Computed properties of Na2Be2AsSb (P-6m2)

The starting structure is that of NaBeSb (P6_3/mmc), with half of the Sb replaced by As in one ordered arrangement.

How was it computed?
Structure relaxed by PBEsol in the program VASP. Also run on that structure: the hybrid PBE0@PBE (GPAW). Relaxed separately: the machine-learned potential PET-MAD-S 1.6.

Computing times, on virtual CPUs of a shared server
Method | k-points | One run
PBEsol (VASP) | 7×7×3 | not given
SCAN (VASP) | 7×7×3 | not given
PBE0@PBE (GPAW) | 4×4×2 | 50 s on 2 CPUs
PET-MAD-S 1.6 | n/a | under 1 s on 1 CPU
One run is the wall time to compute the 6-atom cell from scratch, at fixed geometry with those k-points, plus any analysis of its bands, orbitals and charges, which differs between methods.

The PBE0@PBE k-mesh misses a band edge, which was reached by a step of 0.27 eV along the PBEsol bands. In PBEsol, the conduction edge lies off the points of symmetry and was only roughly located, which at times puts the electron mass 10% or more off.

Where are the atoms?
data_Na2Be2AsSb
_symmetry_space_group_name_H-M 'P-6m2'
_symmetry_Int_Tables_number 187
_cell_length_a 3.991
_cell_length_b 3.991
_cell_length_c 9.017
_cell_angle_alpha 90
_cell_angle_beta 90
_cell_angle_gamma 120
loop_
_atom_site_label
_atom_site_fract_x
_atom_site_fract_y
_atom_site_fract_z
Be1 0.3333 0.6667 0.5
Be2 0.6667 0.3333 0
Na1 0 0 0.2406
As1 0.3333 0.6667 0
Sb1 0.6667 0.3333 0.5

What does the calculation predict?
Band gap (eV): PBEsol gives 0.66, PBE0@PBE gives 1.96
Formation energy (eV/atom): PBEsol gives −0.227, PET-MAD-S 1.6 gives −0.379
Volume per atom (Å³): PBEsol gives 20.73, PET-MAD-S 1.6 gives 20.93
Bulk modulus (GPa): PBEsol gives 41, PET-MAD-S 1.6 gives 38
Harmonic-mean electron mass (m_e): PBEsol gives 0.454
Harmonic-mean hole mass (m_e): PBEsol gives 0.31

In PBEsol the gap is indirect; the valence edge is mainly Sb p; the conduction edge is mainly Be p and Na s.

What is known of its stability?
At 0 K, PBEsol finds no imaginary vibration at the zone centre.